Relaxed structures: C12H16Cl2CuN4O2

In C12H16Cl2CuN4O2, every Cu atom was replaced by Ag or Au. Each began in the structure of C12H16Cl2CuN4O2, and the atoms and the lattice relaxed within its symmetry.

C12H16Cl2CuN4O2 (P-1), spin-polarized, relaxed in r2SCAN+D3(BJ):
{"group": "P-1", "cell": {"a": 3.754, "b": 7.888, "c": 12.21, "alpha": 89.3, "beta": 85.24, "gamma": 85.84}, "sites": [["C", "2i", 0.0722, 0.2071, 0.4196], ["C", "2i", 0.1896, 0.3008, 0.5152], ["C", "2i", 0.381, 0.2354, 0.6921], ["C", "2i", 0.4142, 0.1167, 0.778], ["C", "2i", 0.4295, 0.6699, 0.113], ["C", "2i", 0.461, 0.5565, 0.1994], ["Cl", "2i", 0.0748, 0.1767, 0.095], ["Cu", "1d", 0.5, 0, 0], ["H", "2i", 0.0155, 0.7017, 0.6422], ["H", "2i", 0.0226, 0.6118, 0.4471], ["H", "2i", 0.1477, 0.8707, 0.5546], ["H", "2i", 0.2915, 0.124, 0.382], ["H", "2i", 0.3507, 0.6342, 0.034], ["H", "2i", 0.3581, 0.9854, 0.7691], ["H", "2i", 0.4069, 0.4246, 0.1894], ["H", "2i", 0.4214, 0.3724, 0.4914], ["N", "2i", 0.4412, 0.3974, 0.7028], ["N", "2i", 0.4955, 0.8337, 0.1257], ["O", "2i", 0.2819, 0.1763, 0.5982]]}

C12H16Cl2CuN4O2 (P-1), spin-polarized, relaxed in rVV10:
{"group": "P-1", "cell": {"a": 3.793, "b": 7.864, "c": 12.233, "alpha": 89.72, "beta": 84.29, "gamma": 84.96}, "sites": [["C", "2i", 0.0771, 0.2058, 0.4171], ["C", "2i", 0.1851, 0.3009, 0.5138], ["C", "2i", 0.3779, 0.2354, 0.6915], ["C", "2i", 0.4099, 0.1165, 0.7777], ["C", "2i", 0.4255, 0.6686, 0.1144], ["C", "2i", 0.4582, 0.5548, 0.2009], ["Cl", "2i", 0.0694, 0.1852, 0.0985], ["Cu", "1d", 0.5, 0, 0], ["H", "2i", 0.0114, 0.702, 0.6445], ["H", "2i", 0.0318, 0.6112, 0.4476], ["H", "2i", 0.1398, 0.8737, 0.5578], ["H", "2i", 0.3016, 0.1227, 0.3784], ["H", "2i", 0.3423, 0.6325, 0.0358], ["H", "2i", 0.3488, 0.9848, 0.7697], ["H", "2i", 0.4019, 0.4222, 0.1912], ["H", "2i", 0.4151, 0.3732, 0.4904], ["N", "2i", 0.4407, 0.3987, 0.7015], ["N", "2i", 0.4955, 0.8333, 0.1263], ["O", "2i", 0.2775, 0.1747, 0.5975]]}

C12H16Cl2CuN4O2 (P-1), spin-polarized, relaxed in HSE06+D3(BJ):
{"group": "P-1", "cell": {"a": 3.804, "b": 7.918, "c": 12.219, "alpha": 89.64, "beta": 85.93, "gamma": 85.98}, "sites": [["C", "2i", 0.0776, 0.207, 0.4196], ["C", "2i", 0.1914, 0.2996, 0.5163], ["C", "2i", 0.3772, 0.2355, 0.6928], ["C", "2i", 0.4073, 0.1179, 0.7785], ["C", "2i", 0.4289, 0.6715, 0.1125], ["C", "2i", 0.459, 0.5588, 0.1981], ["Cl", "2i", 0.0817, 0.1747, 0.0951], ["Cu", "1d", 0.5, 0, 0], ["H", "2i", 0.0061, 0.7019, 0.6423], ["H", "2i", 0.018, 0.6124, 0.4479], ["H", "2i", 0.1406, 0.8702, 0.5566], ["H", "2i", 0.2936, 0.1242, 0.3829], ["H", "2i", 0.3472, 0.6363, 0.0335], ["H", "2i", 0.3474, 0.9876, 0.7692], ["H", "2i", 0.402, 0.4279, 0.1878], ["H", "2i", 0.4203, 0.3709, 0.4938], ["N", "2i", 0.4415, 0.3955, 0.7043], ["N", "2i", 0.4994, 0.8333, 0.1256], ["O", "2i", 0.2782, 0.1775, 0.5989]]}

C12H16Cl2AgN4O2 (P-1), relaxed in rVV10:
{"group": "P-1", "cell": {"a": 3.81, "b": 7.935, "c": 12.387, "alpha": 90.64, "beta": 96.32, "gamma": 94.22}, "sites": [["Ag", "1d", 0.5, 0, 0], ["C", "2i", 0.0726, 0.7967, 0.585], ["C", "2i", 0.1818, 0.6992, 0.4902], ["C", "2i", 0.372, 0.759, 0.3151], ["C", "2i", 0.403, 0.8744, 0.2299], ["C", "2i", 0.4191, 0.3411, 0.8748], ["C", "2i", 0.4569, 0.4522, 0.7899], ["Cl", "2i", 0.0327, 0.7995, 0.896], ["H", "2i", 0.0151, 0.2923, 0.3543], ["H", "2i", 0.0327, 0.3886, 0.5482], ["H", "2i", 0.1442, 0.1244, 0.4411], ["H", "2i", 0.2949, 0.8791, 0.6241], ["H", "2i", 0.3296, 0.3785, 0.9514], ["H", "2i", 0.3343, 0.0049, 0.2362], ["H", "2i", 0.4005, 0.5841, 0.7994], ["H", "2i", 0.4129, 0.628, 0.5143], ["N", "2i", 0.4378, 0.5968, 0.3054], ["N", "2i", 0.4936, 0.1783, 0.8631], ["O", "2i", 0.2699, 0.8215, 0.4074]]}

C12H16Cl2AgN4O2 (P-1), relaxed in HSE06+D3(BJ):
{"group": "P-1", "cell": {"a": 3.843, "b": 7.95, "c": 12.386, "alpha": 90.17, "beta": 95.06, "gamma": 93.96}, "sites": [["Ag", "1d", 0.5, 0, 0], ["C", "2i", 0.0759, 0.7958, 0.5803], ["C", "2i", 0.1875, 0.7006, 0.4861], ["C", "2i", 0.3713, 0.7599, 0.3126], ["C", "2i", 0.4028, 0.875, 0.2278], ["C", "2i", 0.425, 0.3371, 0.8769], ["C", "2i", 0.4614, 0.4478, 0.7925], ["Cl", "2i", 0.0547, 0.808, 0.8991], ["H", "2i", 0.0055, 0.2926, 0.3582], ["H", "2i", 0.0206, 0.388, 0.5495], ["H", "2i", 0.1414, 0.1282, 0.4446], ["H", "2i", 0.2902, 0.8796, 0.6169], ["H", "2i", 0.338, 0.3737, 0.9537], ["H", "2i", 0.3385, 0.0047, 0.2349], ["H", "2i", 0.4059, 0.5786, 0.8019], ["H", "2i", 0.4151, 0.6303, 0.5097], ["N", "2i", 0.4356, 0.6003, 0.3022], ["N", "2i", 0.4972, 0.1766, 0.8647], ["O", "2i", 0.2713, 0.8198, 0.4041]]}

C12H16Cl2AuN4O2 (P-1), relaxed in rVV10:
{"group": "P-1", "cell": {"a": 3.807, "b": 7.927, "c": 12.453, "alpha": 88.26, "beta": 82.95, "gamma": 84.29}, "sites": [["Au", "1d", 0.5, 0, 0], ["C", "2i", 0.0873, 0.2015, 0.4176], ["C", "2i", 0.1837, 0.298, 0.5109], ["C", "2i", 0.3669, 0.2355, 0.6869], ["C", "2i", 0.3988, 0.1185, 0.7737], ["C", "2i", 0.4385, 0.6652, 0.1256], ["C", "2i", 0.4751, 0.5536, 0.2128], ["Cl", "2i", 0.061, 0.2184, 0.1103], ["H", "2i", 0.0057, 0.2915, 0.3543], ["H", "2i", 0.038, 0.6144, 0.4533], ["H", "2i", 0.1314, 0.8761, 0.5565], ["H", "2i", 0.3154, 0.1175, 0.3822], ["H", "2i", 0.3383, 0.9875, 0.7702], ["H", "2i", 0.3568, 0.6285, 0.0496], ["H", "2i", 0.4133, 0.3698, 0.4866], ["H", "2i", 0.4231, 0.4217, 0.206], ["N", "2i", 0.4265, 0.3981, 0.6931], ["N", "2i", 0.4943, 0.1713, 0.8659], ["O", "2i", 0.2704, 0.1742, 0.5962]]}

C12H16Cl2AuN4O2 (P-1), relaxed in HSE06+D3(BJ):
{"group": "P-1", "cell": {"a": 3.861, "b": 7.927, "c": 12.412, "alpha": 88.33, "beta": 84.08, "gamma": 84.6}, "sites": [["Au", "1d", 0.5, 0, 0], ["C", "2i", 0.0876, 0.2038, 0.4221], ["C", "2i", 0.1877, 0.2977, 0.5156], ["C", "2i", 0.3658, 0.2352, 0.6896], ["C", "2i", 0.3992, 0.1185, 0.7757], ["C", "2i", 0.4422, 0.6686, 0.1226], ["C", "2i", 0.4788, 0.5571, 0.2089], ["Cl", "2i", 0.0799, 0.2076, 0.1074], ["H", "2i", 0.0098, 0.2939, 0.359], ["H", "2i", 0.0256, 0.6137, 0.4503], ["H", "2i", 0.1291, 0.8716, 0.5531], ["H", "2i", 0.3063, 0.1191, 0.3875], ["H", "2i", 0.3429, 0.988, 0.7709], ["H", "2i", 0.3616, 0.6328, 0.0463], ["H", "2i", 0.4129, 0.3685, 0.4918], ["H", "2i", 0.428, 0.426, 0.2014], ["N", "2i", 0.424, 0.3954, 0.6974], ["N", "2i", 0.4928, 0.17, 0.8676], ["O", "2i", 0.2706, 0.1765, 0.5992]]}
